Crystal record: HfZr3Si2N8 (Pm)

HfZr3Si2N8 was derived from SnGe3Si2N8 (Pm; itself made from Si3N4 by substitution) by replacing Sn by Hf, then replacing Ge by Zr.

Structure relaxed by PBE in the program VASP. Also run on that structure: the hybrid PBE0@PBE (GPAW) and mBJ (VASP). Relaxed separately: the machine-learned potential PET-OMat-S+D3(BJ).

Computing times, on virtual CPUs of a shared server
Method | k-points | One run
PBE (VASP) | 4×8×4 | not given
mBJ (VASP) | 4×8×4 | not given
PBE0@PBE (GPAW) | 2×5×2 | 5.5 min on 4 CPUs
PET-OMat-S+D3(BJ) | n/a | 1.8 s on 1 CPU
One run is the wall time to compute the 14-atom cell from scratch, at fixed geometry with those k-points, plus any analysis of its bands, orbitals and charges, which differs between methods.

A machine-learned potential finds that this structure, once disturbed, distorts and gains at least 71 meV per atom.

The crystal is monoclinic (Pm). Its primitive cell in POSCAR format:
HfZr3Si2N8
1.0
8.6129 0 -0.3237
0 3.2966 0
-4.5563 0 7.369
N Si Zr Hf
8 2 3 1
Direct
0.3696 0 0.703
0.6202 0.5 0.3135
0.3064 0 0.0278
0.9652 0.5 0.6438
0.2938 0.5 0.2969
0.6706 0 0.6194
0.7384 0.5 0.0101
0.0168 0 0.3877
0.7238 0.5 0.5512
0.3773 0.5 0.1535
0.1433 0 0.7278
0.2781 0 0.4242
0.8492 0.5 0.2906
0.6472 0 0.8505

Hf has 4 N at 1.99 to 2.12 Å; Si has 4 N at 1.73 to 1.89 Å.

At 0 K, PET-OMat-S+D3(BJ) finds it unstable, with imaginary vibration at the zone centre (down to 131i cm⁻¹).

Property | Method and value
Band gap (eV) | PBE gives 1.85, PBE0@PBE gives 3.69, mBJ gives 2.78
Formation energy (eV/atom) | PBE gives −1.192, PET-OMat-S+D3(BJ) gives −1.305
Volume per atom (Å³) | PBE gives 14.60, PET-OMat-S+D3(BJ) gives 14.26
Harmonic-mean electron mass (m_e) | PBE gives 0.518

In PBE the valence edge is mainly N p; the conduction edge is mainly N s, Si s and Zr d.